Computed properties of SnGe4STe4 (R3m)

The starting structure is that of SnGe4SeTe4 (R3m), with Se replaced by S.

VASP relaxed the cell in PBE, with PBE PAW potentials (S, Ge_d, Sn_d, Te), a 500 eV cutoff, Gaussian smearing of 0.02 eV. A copy was also relaxed with the machine-learned potential PET-OMat-S.

Computing times, on virtual CPUs of a shared server
Method | k-points | One run
PBE (VASP) | 6×6×6 | 5 min on 1 CPU
SCAN (VASP) | 6×6×6 | 34 min on 1 CPU
PET-OMat-S | n/a | under 1 s on 1 CPU
One run is the wall time to compute the 10-atom cell from scratch, at fixed geometry with those k-points, plus any analysis of its bands, orbitals and charges, which differs between methods.

Spin-orbit coupling is left out of the properties listed below, though the crystal holds Te. The formation energy's elemental references include the S8 molecule. In PBE, the valence edge lies off the points of symmetry and was only roughly located, which at times puts the hole mass 10% or more off.

{"space_group": "R3m (No. 160, hexagonal axes)", "abc_angstrom": [4.208, 4.208, 54.284], "angles": [90, 90, 120], "sites": [["S", "3a", 0, 0, 0.9011], ["Ge", "3a", 0, 0, 0.1985], ["Ge", "3a", 0, 0, 0.7976], ["Ge", "3a", 0, 0, 0.3971], ["Ge", "3a", 0, 0, 0.9967], ["Sn", "3a", 0, 0, 0.5915], ["Te", "3a", 0, 0, 0.5044], ["Te", "3a", 0, 0, 0.1036], ["Te", "3a", 0, 0, 0.7032], ["Te", "3a", 0, 0, 0.3028]]}

Sn has 3 S at 2.75 and 3 Te at 3.43 Å.

Band gap (eV): PBE gives 0.58
Formation energy (eV/atom): PBE gives −0.151, PET-OMat-S gives −0.158
Volume per atom (Å³): PBE gives 27.74, PET-OMat-S gives 27.90
Bulk modulus (GPa): PET-OMat-S gives 30
Harmonic-mean electron mass (m_e): PBE gives 0.277
Harmonic-mean hole mass (m_e): PBE gives 0.23

In PBE the gap is indirect; the valence edge is mainly Te p and Ge s.

At 0 K, PET-OMat-S finds no imaginary vibration in a supercell of 40 atoms.